Relaxed structures: SrPd2Bi

One point defect at a time was put into SrPd2Bi: Sr vacancy; Pd interstitial. The perfect cell has 32 atoms. Its lattice was held, and the atoms relaxed.

SrPd2Bi (R-3m), relaxed in r2SCAN:
{"group": "R-3m", "cell": {"a": 4.743, "c": 15.378}, "sites": [["Bi", "3b", 0, 0, 0.5], ["Pd", "6c", 0, 0, 0.1992], ["Sr", "3a", 0, 0, 0]]}

SrPd2Bi (R-3m), relaxed in PBEsol:
{"group": "R-3m", "cell": {"a": 4.706, "c": 15.184}, "sites": [["Bi", "3b", 0, 0, 0.5], ["Pd", "6c", 0, 0, 0.2004], ["Sr", "3a", 0, 0, 0]]}

A neutral Sr vacancy in SrPd2Bi (R-3m), 32-atom cell, relaxed in r2SCAN:
{"group": "R-3m", "cell": {"a": 9.487, "c": 30.756}, "sites": [["Bi", "6c", 0, 0, 0.2394], ["Bi", "18h", 0.0044, 0.5022, 0.7438], ["Pd", "6c", 0, 0, 0.0933], ["Pd", "6c", 0, 0, 0.4001], ["Pd", "18h", 0.008, 0.504, 0.0991], ["Pd", "18h", 0.0102, 0.5051, 0.4017], ["Sr", "3b", 0, 0, 0.5], ["Sr", "9d", 0, 0.5, 0.5], ["Sr", "9e", 0, 0.5, 0]]}

A neutral Sr vacancy in SrPd2Bi (R-3m), 32-atom cell, relaxed in PBEsol:
{"group": "R-3m", "cell": {"a": 9.412, "c": 30.369}, "sites": [["Bi", "6c", 0, 0, 0.2389], ["Bi", "18h", 0.0056, 0.5028, 0.7427], ["Pd", "6c", 0, 0, 0.0952], ["Pd", "6c", 0, 0, 0.4002], ["Pd", "18h", 0.0081, 0.5041, 0.0992], ["Pd", "18h", 0.0102, 0.5051, 0.4011], ["Sr", "3b", 0, 0, 0.5], ["Sr", "9d", 0, 0.5, 0.5], ["Sr", "9e", 0, 0.5, 0]]}

A neutral Pd interstitial in SrPd2Bi (R-3m), 32-atom cell, relaxed in r2SCAN:
33
Lattice="-9.4869 0 0 4.7434 8.2159 0 4.7434 -2.7386 -10.252" pbc="T T T"
Pd -2.385 -1.377 -8.549
Pd 2.337 -1.381 -8.241
Pd -0.028 2.715 -8.241
Pd 4.72 2.725 -8.241
Bi 4.702 -0.008 -7.77
Bi 2.344 4.076 -7.77
Bi -0.003 -0.002 -7.657
Bi -2.395 4.095 -7.574
Pd -2.404 1.308 -7.312
Pd 0.017 5.487 -7.312
Pd 4.674 5.48 -7.312
Pd 2.362 1.364 -6.931
Sr -2.409 -1.391 -5.306
Sr -4.696 2.766 -5.175
Sr -0.093 2.782 -5.165
Sr -2.38 6.744 -5.165
Pd 2.347 1.355 -4.04
Pd -4.828 0.017 -3.135
Pd 0.034 0.02 -3.147
Pd 2.344 4.026 -3.135
Pd -2.394 4.095 -3.051
Bi -2.396 1.352 -2.661
Bi 4.716 5.464 -2.661
Bi -0.024 5.463 -2.622
Pd 2.349 6.834 -2.245
Pd -4.822 2.693 -2.138
Pd 0.032 2.687 -2.131
Pd -2.401 6.9 -2.131
Bi -7.135 1.358 -1.385
Sr 4.472 8.059 -0.055
Sr -2.413 4.084 -0.004
Sr 2.356 4.381 -0.044
Sr 0.229 8.066 -0.044

A neutral Pd interstitial in SrPd2Bi (R-3m), 32-atom cell, relaxed in PBEsol:
33
Lattice="-9.4121 0 0 4.706 8.1511 0 4.706 -2.717 -10.1229" pbc="T T T"
Pd -2.32 -1.339 -8.455
Pd 4.694 2.71 -8.185
Pd 2.294 -1.351 -8.118
Pd -0.023 2.663 -8.118
Bi 4.679 -0.012 -7.806
Bi 2.329 4.058 -7.806
Bi -2.371 4.065 -7.475
Bi 0.009 0.005 -7.294
Pd -2.398 1.299 -7.191
Pd 0.026 5.449 -7.241
Pd 4.632 5.425 -7.191
Pd 2.386 1.377 -6.862
Sr 4.718 2.724 -5.151
Sr 2.242 6.728 -5.242
Sr -0.048 2.853 -5.08
Sr -2.259 6.683 -5.08
Pd 2.32 1.339 -3.955
Pd 0.018 0.01 -3.221
Pd -4.809 -0.016 -3.08
Pd 2.288 3.994 -3.08
Pd -2.367 4.068 -3.024
Bi -2.386 1.332 -2.731
Bi 4.667 5.419 -2.731
Bi -0.052 5.404 -2.368
Pd 2.328 6.778 -2.225
Pd 0.023 2.613 -2.086
Pd -4.782 2.673 -2.139
Pd -2.431 6.865 -2.086
Bi -7.061 1.357 -1.303
Sr 4.417 7.985 -0.111
Sr -2.472 4.007 -0.005
Sr 2.406 4.366 -0.021
Sr 0.278 8.051 -0.021
